Computed properties of CaPb4S5 (I4/m)

The starting structure is a calculated one from the Alexandria database (agm003652734).

We optimised the atoms and lattice with plane-wave HSE06 in VASP, keeping the symmetry. For comparison we relaxed it with r2SCAN (VASP) and the machine-learned potential PET-OMat-S.

Computing times, on virtual CPUs of a shared Intel Xeon server
Method | k-points | One run
HSE06 (VASP) | 2×2×2 | 6 min on 2 CPUs
r2SCAN (VASP) | 5×5×5 | 4 min on 2 CPUs
SCAN (VASP) | 5×5×5 | 10 min on 1 CPU
TM (VASP) | 5×5×5 | 3.6 min on 2 CPUs
HSEsol (VASP) | 3×3×3 | 2.6 min on 16 CPUs
PET-OMat-S | n/a | under 1 s on 1 CPU
One run is the wall time to compute the 10-atom cell from scratch, at fixed geometry with those k-points, plus any analysis of its bands, orbitals and charges, which differs between methods. Semilocal runs correct the energies, forces and stresses of HSE06 (VASP) for a coarse k-mesh, and a single run's time leaves them out.

Spin-orbit coupling is left out of the properties listed below, though the crystal holds Pb. The formation energy's elemental references include the S8 molecule. Optical values are for the mean permittivity over polarisations, from direct transitions, broadened by 0.1 eV or more, and lack excitons, local fields and phonons. They have a k-mesh of their own (8×8×8), which can leave them a few per cent off. For HSE06 they come from its own bands, often on a coarser mesh. The onset of absorption is not the band gap. In tests on known crystals, it was typically 23% too low in PBEsol and 8% too low in r2SCAN, but 9% too high with the hybrid HSE06. The HSE06 k-mesh is coarse, which can put its gap about 0.1 eV off.

The crystal is tetragonal (I4/m). Its primitive cell in JSON:
{"lattice_angstrom": [[-4.6807, 4.6807, 2.9681], [4.6807, -4.6807, 2.9681], [4.6807, 4.6807, -2.9681]], "species": ["S", "S", "S", "S", "S", "Ca", "Pb", "Pb", "Pb", "Pb"], "fractional": [[0.5, 0.5, 0.0], [0.0998, 0.7112, 0.811], [0.9002, 0.2888, 0.189], [0.2888, 0.0998, 0.3885], [0.7112, 0.9002, 0.6115], [0.0, 0.0, 0.0], [0.2016, 0.3966, 0.5982], [0.7984, 0.6034, 0.4018], [0.6034, 0.2016, 0.805], [0.3966, 0.7984, 0.195]]}

At 0 K, PET-OMat-S finds no imaginary vibration in a supercell of 80 atoms.

Property | HSE06 | r2SCAN | PET-OMat-S
Band gap (eV) | 1.67 | 1.42 | n/a
Formation energy (eV/atom) | −0.893 | −1.027 | −0.865
Volume per atom (Å³) | 26.01 | 26.06 | 26.43
Onset of strong absorption (10 per μm), in eV | 2.33 | 2.16 | n/a

In HSE06 the gap is nearly direct; the conduction edge is mainly Pb p and S s. PBEsol in the program VASP disagrees on the band gap, giving 0.97 eV. LDA in the program GPAW disagrees on the band gap, giving 0.99 eV.